Relaxed structures: Na2SrPbBr6

In Na2SrPbBr6, every Br atom was replaced by Cl or I. Each began in the structure of Na2SrPbBr6, and the atoms and the lattice relaxed within its symmetry.

Na2SrPbBr6 (R3), relaxed in r2SCAN+SOC (our DFT code):
{"group": "R3", "cell": {"a": 7.565, "c": 20.343}, "sites": [["Br", "9b", 0.0353, 0.3547, 0.0687], ["Br", "9b", 0.0371, 0.6812, 0.5681], ["Na", "3a", 0, 0, 0.4984], ["Na", "3a", 0, 0, 0.9992], ["Pb", "3a", 0, 0, 0.8024], ["Sr", "3a", 0, 0, 0.3013]]}

Na2SrPbCl6 (R3), relaxed in r2SCAN+SOC (our DFT code):
{"group": "R3", "cell": {"a": 7.203, "c": 19.065}, "sites": [["Cl", "9b", 0.0168, 0.7097, 0.0984], ["Cl", "9b", 0.021, 0.3094, 0.5976], ["Na", "3a", 0, 0, 0.4993], ["Na", "3a", 0, 0, 0.9986], ["Pb", "3a", 0, 0, 0.2009], ["Sr", "3a", 0, 0, 0.7014]]}

Na2SrPbI6 (R3), relaxed in PBEsol (our DFT code):
{"group": "R3", "cell": {"a": 8.041, "c": 21.749}, "sites": [["I", "9b", 0.0246, 0.3535, 0.0683], ["I", "9b", 0.0311, 0.6773, 0.5677], ["Na", "3a", 0, 0, 0.4957], ["Na", "3a", 0, 0, 0.9973], ["Pb", "3a", 0, 0, 0.8062], ["Sr", "3a", 0, 0, 0.3044]]}

Na2SrPbI6 (R3), relaxed in LDA (GPAW):
{"group": "R3", "cell": {"a": 7.875, "c": 21.377}, "sites": [["I", "9b", 0.0257, 0.3476, 0.0689], ["I", "9b", 0.0327, 0.6856, 0.5685], ["Na", "3a", 0, 0, 0.4936], ["Na", "3a", 0, 0, 0.9955], ["Pb", "3a", 0, 0, 0.8063], ["Sr", "3a", 0, 0, 0.304]]}

Na2SrPbI6 (R3), relaxed in r2SCAN+SOC (our DFT code):
{"group": "R3", "cell": {"a": 8.108, "c": 22.17}, "sites": [["I", "9b", 0.0061, 0.3166, 0.5981], ["I", "9b", 0.0114, 0.6957, 0.099], ["Na", "3a", 0, 0, 0.0041], ["Na", "3a", 0, 0, 0.505], ["Pb", "3a", 0, 0, 0.1933], ["Sr", "3a", 0, 0, 0.6946]]}

Na2SrPbCl6 (R3), held on the lattice of Na2SrPbBr6, relaxed in r2SCAN (our DFT code):
{"group": "R3", "cell": {"a": 7.566, "c": 20.346}, "sites": [["Cl", "9b", 0.0041, 0.2966, 0.4005], ["Cl", "9b", 0.0106, 0.7121, 0.8995], ["Na", "3a", 0, 0, 0.0043], ["Na", "3a", 0, 0, 0.4981], ["Pb", "3a", 0, 0, 0.8058], ["Sr", "3a", 0, 0, 0.3034]]}

Na2SrPbCl6 (R3), held on the lattice of Na2SrPbBr6, relaxed in PBEsol (our DFT code):
{"group": "R3", "cell": {"a": 7.532, "c": 20.09}, "sites": [["Cl", "9b", 0.0457, 0.3687, 0.2662], ["Cl", "9b", 0.0498, 0.6823, 0.7668], ["Na", "3a", 0, 0, 0.5014], ["Na", "3a", 0, 0, 0.9966], ["Pb", "3a", 0, 0, 0.1947], ["Sr", "3a", 0, 0, 0.6965]]}

Na2SrPbCl6 (R3), held on the lattice of Na2SrPbBr6, relaxed in r2SCAN+SOC (our DFT code):
{"group": "R3", "cell": {"a": 7.565, "c": 20.342}, "sites": [["Cl", "9b", 0.0028, 0.2957, 0.4004], ["Cl", "9b", 0.0106, 0.7126, 0.8993], ["Na", "3a", 0, 0, 0.0051], ["Na", "3a", 0, 0, 0.4975], ["Pb", "3a", 0, 0, 0.8064], ["Sr", "3a", 0, 0, 0.3035]]}
